Relaxed structures: PdSnSe3

One point defect at a time was put into PdSnSe3: Pd vacancy; Sn vacancy. The perfect cell has 30 atoms. Its lattice was held, and the atoms relaxed.

A neutral Pd vacancy in PdSnSe3 (C2/m), 30-atom cell, spin-polarized, relaxed in r2SCAN+rVV10:
29
Lattice="2.7301 0 -9.194 -7.6709 -5.6352 0.05 -7.6709 5.6352 0.05" pbc="T T T"
Se -7.009 -1.898 -9.076
Se 0.746 0 -9.082
Se -7.009 1.898 -9.076
Sn -6.747 -3.745 -7.362
Sn -6.793 0 -7.424
Sn -6.747 3.745 -7.362
Se -4.41 0 -6.476
Se -4.432 -3.771 -6.27
Se -4.432 3.771 -6.27
Se -1.114 -1.878 -5.852
Se -1.114 1.878 -5.852
Se -8.778 0 -5.801
Pd -4.346 -1.814 -4.832
Pd -4.346 1.814 -4.832
Pd -8.259 -1.878 -4.272
Pd -0.602 0 -4.321
Pd -8.259 1.878 -4.272
Se -11.564 -1.882 -3.374
Se -11.564 1.882 -3.374
Se -3.82 0 -3.254
Se -8.208 -3.756 -2.671
Se -8.201 0 -2.672
Se -8.208 3.756 -2.671
Sn -5.815 -3.743 -1.737
Sn -5.837 0 -1.664
Sn -5.815 3.743 -1.737
Se -5.628 -1.9 -0.009
Se -13.215 0 -0.029
Se -5.628 1.9 -0.009

A neutral Pd vacancy in PdSnSe3 (C2/m), 30-atom cell, spin-polarized, relaxed in rVV10:
29
Lattice="2.7521 0 -9.1771 -7.7537 -5.7612 0.0437 -7.7537 5.7612 0.0437" pbc="T T T"
Se -10.651 0 -9.076
Se -2.986 -1.945 -9.048
Se -2.986 1.945 -9.048
Sn -6.941 0 -7.51
Sn -6.834 -3.829 -7.445
Sn -6.834 3.829 -7.445
Se -4.511 0 -6.486
Se -4.479 -3.864 -6.308
Se -4.479 3.864 -6.308
Se -1.162 -1.917 -5.868
Se -1.162 1.917 -5.868
Se -8.954 0 -5.817
Pd -4.38 -1.871 -4.833
Pd -4.38 1.871 -4.833
Pd -8.379 -1.919 -4.27
Pd -0.612 0 -4.314
Pd -8.379 1.919 -4.27
Se -11.58 -1.954 -3.314
Se -11.58 1.954 -3.314
Se -3.82 0 -3.248
Se -8.269 -3.84 -2.649
Se -8.294 0 -2.645
Se -8.269 3.84 -2.649
Sn -5.817 -3.827 -1.661
Sn -5.817 3.827 -1.661
Sn -5.872 0 -1.581
Se -9.86 -1.94 -0.036
Se -2.03 0 -0.025
Se -9.86 1.94 -0.036

A neutral Sn vacancy in PdSnSe3 (C2/m), 30-atom cell, spin-polarized, relaxed in r2SCAN+rVV10:
29
Lattice="2.7301 0 -9.194 -7.6709 -5.6352 0.05 -7.6709 5.6352 0.05" pbc="T T T"
Se -3.027 -1.901 -9.129
Se -2.843 1.918 -9.14
Se -7.442 -1.424 -8.594
Sn -6.792 3.674 -7.602
Sn -6.812 -3.638 -7.519
Se -4.508 -3.715 -6.381
Se -4.523 3.756 -6.367
Se -5.215 0.028 -6.184
Se -1.013 -1.924 -5.895
Se -7.64 -0.106 -5.943
Se -1.037 1.831 -5.836
Pd -4.571 -1.848 -4.741
Pd -12.129 0.022 -4.743
Pd -4.614 1.89 -4.717
Pd -7.972 1.836 -4.373
Pd -7.95 -1.942 -4.34
Pd -0.549 -0.055 -4.318
Se -3.914 0.013 -3.252
Se -11.537 -1.847 -3.223
Se -11.527 1.897 -3.231
Se -8.108 -0.032 -2.764
Se -8.236 -3.768 -2.695
Se -8.231 3.662 -2.704
Sn -5.862 -3.74 -1.676
Sn -5.866 3.755 -1.663
Sn -5.843 0.012 -1.576
Se -2.072 0.058 -0.027
Se -9.606 1.717 0.025
Se -13.393 0.016 0.053

A neutral Sn vacancy in PdSnSe3 (C2/m), 30-atom cell, spin-polarized, relaxed in rVV10 (doubtful):
29
Lattice="2.7521 0 -9.1771 -7.7537 -5.7612 0.0437 -7.7537 5.7612 0.0437" pbc="T T T"
Se -3.062 -1.933 -9.017
Se -10.749 0.021 -9.031
Se -2.913 1.959 -9.022
Se -7.568 -1.419 -8.59
Sn -6.862 3.733 -7.673
Sn -6.873 -3.708 -7.602
Se -4.502 -3.802 -6.429
Se -4.519 3.837 -6.423
Se -5.244 0.029 -6.24
Se -1.039 -1.965 -5.898
Se -7.738 -0.106 -5.941
Se -1.053 1.858 -5.854
Pd -4.576 -1.888 -4.769
Pd -12.213 0.018 -4.775
Pd -4.617 1.93 -4.749
Pd -8.088 -1.993 -4.33
Pd -0.605 -0.056 -4.282
Pd -8.135 1.878 -4.345
Se -11.642 -1.894 -3.217
Se -3.943 0.017 -3.245
Se -11.626 1.938 -3.232
Se -8.268 -0.038 -2.731
Se -8.385 -3.848 -2.644
Se -8.399 3.76 -2.631
Sn -5.929 -3.82 -1.619
Sn -5.941 3.845 -1.608
Sn -5.929 0.016 -1.53
Se -2.033 0.047 -0.161
Se -9.71 1.731 -0.085
